Relaxed structures: Si2CN4

Biaxial strain was applied to Si2CN4 in the (001) plane. Positive strain is tensile. Indices refer to the conventional cell of the ordered crystal (Aea2). The atoms and the rest of the lattice relaxed, so that the only stress is the imposed one.

Si2CN4 (Aea2), -2% biaxial strain in the (001) plane, relaxed in PBE (VASP):
{"group": "Aea2", "cell": {"a": 5.417, "b": 13.726, "c": 4.916}, "sites": [["C", "4a", 0, 0, 0.9889], ["N", "8b", 0.0071, 0.0877, 0.997], ["N", "8b", 0.1226, 0.2238, 0.5844], ["Si", "8b", 0.096, 0.2027, 0.9301]]}

Si2CN4 (Aea2), -1% biaxial strain in the (001) plane, relaxed in PBE (VASP):
{"group": "Aea2", "cell": {"a": 5.473, "b": 13.866, "c": 4.915}, "sites": [["C", "4a", 0, 0, 0.984], ["N", "8b", 0.0261, 0.0864, 0.9908], ["N", "8b", 0.125, 0.2275, 0.5895], ["Si", "8b", 0.0979, 0.203, 0.9337]]}

Si2CN4 (Aea2), +1% biaxial strain in the (001) plane, relaxed in PBE (VASP):
{"group": "Aea2", "cell": {"a": 5.583, "b": 14.146, "c": 4.87}, "sites": [["C", "4a", 0, 0, 0.9808], ["N", "8b", 0.0361, 0.0847, 0.9856], ["N", "8b", 0.128, 0.2299, 0.592], ["Si", "8b", 0.0971, 0.2021, 0.938]]}

Si2CN4 (Aea2), +2% biaxial strain in the (001) plane, relaxed in PBE (VASP):
{"group": "Aea2", "cell": {"a": 5.638, "b": 14.286, "c": 4.843}, "sites": [["C", "4a", 0, 0, 0.9805], ["N", "8b", 0.0367, 0.0841, 0.9846], ["N", "8b", 0.1289, 0.2302, 0.5918], ["Si", "8b", 0.0962, 0.2015, 0.9394]]}

Si2CN4 (Aea2), +2% biaxial strain in the (001) plane, other dimensions held, relaxed in PBE (VASP):
{"group": "Aea2", "cell": {"a": 5.638, "b": 14.286, "c": 4.896}, "sites": [["C", "4a", 0, 0, 0.9782], ["N", "8b", 0.0381, 0.0841, 0.982], ["N", "8b", 0.1294, 0.2308, 0.5948], ["Si", "8b", 0.0967, 0.2019, 0.9402]]}
